Crystal record: CdSnBr4 (C2/m)

CdSnBr4 was derived from PbSnCl4 (C2/m; itself made from PbI2 by substitution) by replacing Pb by Cd, then replacing Cl by Br.

How was it computed?
rev-vdW-DF2: plane-wave DFT (Quantum ESPRESSO), gave the structure
HSE06@PBE: hybrid DFT (GPAW), at the rev-vdW-DF2 geometry
GLLB-SC: DFT with a model potential (GPAW), at the rev-vdW-DF2 geometry

Computing times, on virtual CPUs of a shared server
Method | k-points | One run
rev-vdW-DF2 (Quantum ESPRESSO) | 6×6×4 | not given
GLLB-SC (GPAW) | 6×6×4 | 2.4 min on 2 CPUs
HSE06@PBE (GPAW) | 4×4×2 | 3.5 min on 2 CPUs
One run is the wall time to compute the 6-atom cell from scratch, at fixed geometry with those k-points, plus any analysis of its bands, orbitals and charges, which differs between methods.

The formation energy's elemental references include the Br2 molecule.

What does the calculation predict?
Band gap (eV): rev-vdW-DF2 gives 2.15, HSE06@PBE gives 3.02, GLLB-SC gives 3.53
Formation energy (eV/atom): rev-vdW-DF2 gives −1.026
Volume per atom (Å³): rev-vdW-DF2 gives 31.68
Harmonic-mean electron mass (m_e): GLLB-SC gives 0.653
Harmonic-mean hole mass (m_e): GLLB-SC gives 1.29

In rev-vdW-DF2 the gap is indirect; the valence edge is mainly Br p and Sn s; the conduction edge is mainly Cd s and Br p. Local-orbital LDA in the program CP2K disagrees on the harmonic-mean electron mass, giving 0.403 m_e.

What is known of its stability?
At 0 K, local-orbital LDA in the program CP2K finds no imaginary vibration at the zone centre.

Where are the atoms?
The crystal is monoclinic (C2/m). Its primitive cell in fractional coordinates:
a, b, c = 6.736, 6.736, 7.323 Å; α, β, γ = 100.71°, 100.71°, 35.68°
Br 0.8677 0.8677 0.6451
Br 0.6252 0.6252 0.892
Br 0.3748 0.3748 0.108
Br 0.1323 0.1323 0.3549
Sn 0.5 0.5 0.5
Cd 0 0 0